Relaxed structures: MoIrCo2

Superlattices of MoIrCo2 and NbIrCo2 were built with (100) interfaces. Each has n planes of Mo and then n of Nb, and n was varied. Indices refer to the conventional cell of the ordered crystal (Ama2). On the hexagonal axes of the simpler crystal in which Co and Ir aren't told apart, (100) is of the type {0001}. Each stands free: its atoms and lattice relaxed, so the two kinds of layer share one in-plane lattice. The two pure crystals are given unstrained, in the same structure.

MoIrCo2 (Ama2), spin-polarized, relaxed in PBEsol (VASP):
{"group": "Ama2", "cell": {"a": 4.176, "b": 9.097, "c": 5.183}, "sites": [["Co", "4b", 0.25, 0.1643, 0.4824], ["Co", "4b", 0.25, 0.42, 0.7423], ["Ir", "4b", 0.25, 0.4146, 0.2295], ["Mo", "4b", 0.25, 0.1673, 0.0004]]}

MoIrCo2 (Ama2), spin-polarized, relaxed in BEEF-vdW (VASP) (doubtful):
{"group": "Ama2", "cell": {"a": 4.245, "b": 9.232, "c": 5.256}, "sites": [["Co", "4b", 0.25, 0.1643, 0.483], ["Co", "4b", 0.25, 0.4197, 0.7418], ["Ir", "4b", 0.25, 0.4143, 0.231], ["Mo", "4b", 0.25, 0.1684, 0.9988]]}

NbMoIr2Co4 (Pm), 1 + 1 superlattice, relaxed in PBEsol (VASP):
{"group": "Pm", "cell": {"a": 5.213, "b": 4.201, "c": 5.256, "beta": 119.72}, "sites": [["Co", "1a", 0.1695, 0, 0.8456], ["Co", "1a", 0.6397, 0, 0.3196], ["Co", "1b", 0.3192, 0.5, 0.6715], ["Co", "1b", 0.325, 0.5, 0.1613], ["Ir", "1a", 0.6401, 0, 0.8318], ["Ir", "1b", 0.8171, 0.5, 0.1705], ["Mo", "1a", 0.1679, 0, 0.3334], ["Nb", "1b", 0.8307, 0.5, 0.6663]]}

NbMoIr2Co4 (Pm), 1 + 1 superlattice, relaxed in BEEF-vdW (VASP):
{"group": "Pm", "cell": {"a": 5.288, "b": 4.261, "c": 5.328, "beta": 119.72}, "sites": [["Co", "1a", 0.1687, 0, 0.8446], ["Co", "1a", 0.6402, 0, 0.3197], ["Co", "1b", 0.3194, 0.5, 0.6715], ["Co", "1b", 0.3249, 0.5, 0.1619], ["Ir", "1a", 0.6406, 0, 0.8312], ["Ir", "1b", 0.8181, 0.5, 0.1711], ["Mo", "1a", 0.1675, 0, 0.3342], ["Nb", "1b", 0.8297, 0.5, 0.6658]]}

NbMoIr2Co4 (C2), 2 + 2 superlattice, spin-polarized, relaxed in PBEsol (VASP):
{"group": "C2", "cell": {"a": 9.13, "b": 5.21, "c": 8.412, "beta": 90.0}, "sites": [["Co", "4c", 0.0789, 0.2461, 0.3713], ["Co", "4c", 0.0792, 0.2441, 0.8783], ["Co", "4c", 0.1621, 0.4803, 0.1224], ["Co", "4c", 0.1625, 0.4841, 0.628], ["Ir", "4c", 0.0834, 0.7285, 0.3723], ["Ir", "4c", 0.0857, 0.728, 0.8777], ["Mo", "4c", 0.1671, 0.999, 0.1264], ["Nb", "4c", 0.1671, 0.9991, 0.6237]]}

NbMoIr2Co4 (C2), 2 + 2 superlattice, spin-polarized, relaxed in BEEF-vdW (VASP) (doubtful):
{"group": "C2", "cell": {"a": 9.275, "b": 5.284, "c": 8.558, "beta": 90.0}, "sites": [["Co", "4c", 0.0792, 0.2448, 0.3715], ["Co", "4c", 0.0798, 0.2425, 0.8781], ["Co", "4c", 0.1628, 0.4853, 0.6279], ["Co", "4c", 0.1631, 0.4821, 0.1225], ["Ir", "4c", 0.0834, 0.7293, 0.3722], ["Ir", "4c", 0.0858, 0.7292, 0.8777], ["Mo", "4c", 0.1681, 0.998, 0.1264], ["Nb", "4c", 0.168, 0.9981, 0.6236]]}

NbIrCo2 (Ama2), spin-polarized, relaxed in PBEsol (VASP):
{"group": "Ama2", "cell": {"a": 4.242, "b": 9.17, "c": 5.236}, "sites": [["Co", "4b", 0.25, 0.1601, 0.4818], ["Co", "4b", 0.25, 0.4223, 0.7479], ["Ir", "4b", 0.25, 0.4161, 0.2275], ["Nb", "4b", 0.25, 0.1673, 0.9974]]}

NbIrCo2 (Ama2), spin-polarized, relaxed in BEEF-vdW (VASP) (doubtful):
{"group": "Ama2", "cell": {"a": 4.304, "b": 9.319, "c": 5.313}, "sites": [["Co", "4b", 0.25, 0.1606, 0.4832], ["Co", "4b", 0.25, 0.4222, 0.7466], ["Ir", "4b", 0.25, 0.4162, 0.2282], ["Nb", "4b", 0.25, 0.1681, 0.9967]]}
